Relaxed structures: HgCN2

In HgCN2, every Hg atom was replaced by Mg, Zn or Cd. Each began in the structure of HgCN2, and the atoms and the lattice relaxed within its symmetry.

HgCN2 (P21/c), relaxed in rev-vdW-DF2 (Quantum ESPRESSO):
{"group": "P2_1/c", "cell": {"a": 5.557, "b": 7.032, "c": 6.944, "beta": 111.89}, "sites": [["C", "4e", 0.4311, 0.1369, 0.2781], ["Hg", "4e", 0.0063, 0.6152, 0.7544], ["N", "4e", 0.1806, 0.1369, 0.2111], ["N", "4e", 0.3379, 0.6347, 0.1674]]}

MgCN2 (C2/m), relaxed in rev-vdW-DF2 (Quantum ESPRESSO):
{"group": "C2/m", "cell": {"a": 5.665, "b": 3.27, "c": 5.101, "beta": 111.79}, "sites": [["C", "2c", 0, 0, 0.5], ["Mg", "2b", 0, 0.5, 0], ["N", "4i", 0.0865, 0, 0.7603]]}

ZnCN2 (R-3m), relaxed in rev-vdW-DF2 (Quantum ESPRESSO):
{"group": "R-3m", "cell": {"a": 3.245, "c": 14.074}, "sites": [["C", "3a", 0, 0, 0], ["N", "6c", 0, 0, 0.0878], ["Zn", "3b", 0, 0, 0.5]]}

CdCN2 (R-3m), relaxed in rev-vdW-DF2 (Quantum ESPRESSO):
{"group": "R-3m", "cell": {"a": 3.562, "c": 14.624}, "sites": [["C", "3a", 0, 0, 0], ["Cd", "3b", 0, 0, 0.5], ["N", "6c", 0, 0, 0.0846]]}

CdCN2 (P21/c), held on the lattice of HgCN2, relaxed in rev-vdW-DF2 (Quantum ESPRESSO):
{"group": "P2_1/c", "cell": {"a": 5.558, "b": 7.033, "c": 6.944, "beta": 111.99}, "sites": [["C", "4e", 0.4137, 0.1713, 0.3065], ["Cd", "4e", 0.1024, 0.663, 0.7384], ["N", "4e", 0.1759, 0.1453, 0.2063], ["N", "4e", 0.3539, 0.691, 0.0973]]}
